Relaxed structures: Mo4Se3Te5

Shear strain was applied to Mo4Se3Te5 between [1-100] and [0001]. The strain is the decrease of the right angle between them, in hundredths of a radian. Only the atoms relaxed in the strained cells.

Mo4Se3Te5 (P3m1), +1.12% shear strain between [1-100] and [0001], relaxed in rev-vdW-DF2 (VASP):
{"group": "Cm", "cell": {"a": 5.969, "b": 3.446, "c": 27.343, "beta": 90.64}, "sites": [["Mo", "2a", 0.0013, 0, 0.1261], ["Mo", "2a", 0.1637, 0.5, 0.8649], ["Mo", "2a", 0.172, 0.5, 0.3872], ["Mo", "2a", 0.4962, 0.5, 0.6187], ["Se", "2a", 0.0081, 0, 0.4462], ["Se", "2a", 0.1601, 0.5, 0.5597], ["Se", "2a", 0.4941, 0.5, 0.8059], ["Te", "2a", 0.0002, 0, 0.933], ["Te", "2a", 0.0021, 0, 0.3191], ["Te", "2a", 0.1647, 0.5, 0.0585], ["Te", "2a", 0.1661, 0.5, 0.6868], ["Te", "2a", 0.1712, 0.5, 0.1938]]}

Mo4Se3Te5 (P3m1), +2.25% shear strain between [1-100] and [0001], relaxed in rev-vdW-DF2 (VASP):
{"group": "Cm", "cell": {"a": 5.969, "b": 3.446, "c": 27.345, "beta": 91.29}, "sites": [["Mo", "2a", 0.005, 0, 0.1261], ["Mo", "2a", 0.1589, 0.5, 0.865], ["Mo", "2a", 0.1827, 0.5, 0.3869], ["Mo", "2a", 0.4864, 0.5, 0.6189], ["Se", "2a", 0.0218, 0, 0.446], ["Se", "2a", 0.1474, 0.5, 0.5599], ["Se", "2a", 0.4864, 0.5, 0.806], ["Te", "2a", 0.0096, 0, 0.3189], ["Te", "2a", 0.1595, 0.5, 0.687], ["Te", "2a", 0.1651, 0.5, 0.0585], ["Te", "2a", 0.1783, 0.5, 0.1938], ["Te", "2a", 0.4988, 0.5, 0.9331]]}

Mo4Se3Te5 (P3m1), +3.38% shear strain between [1-100] and [0001], relaxed in rev-vdW-DF2 (VASP):
{"group": "Cm", "cell": {"a": 5.97, "b": 3.446, "c": 27.347, "beta": 91.94}, "sites": [["Mo", "2a", 0.0095, 0, 0.126], ["Mo", "2a", 0.1537, 0.5, 0.8651], ["Mo", "2a", 0.1991, 0.5, 0.3866], ["Mo", "2a", 0.4706, 0.5, 0.6192], ["Se", "2a", 0.0412, 0, 0.4456], ["Se", "2a", 0.1285, 0.5, 0.5602], ["Se", "2a", 0.4783, 0.5, 0.8061], ["Te", "2a", 0.0225, 0, 0.3186], ["Te", "2a", 0.1472, 0.5, 0.6873], ["Te", "2a", 0.1661, 0.5, 0.0584], ["Te", "2a", 0.1862, 0.5, 0.1937], ["Te", "2a", 0.4971, 0.5, 0.9332]]}
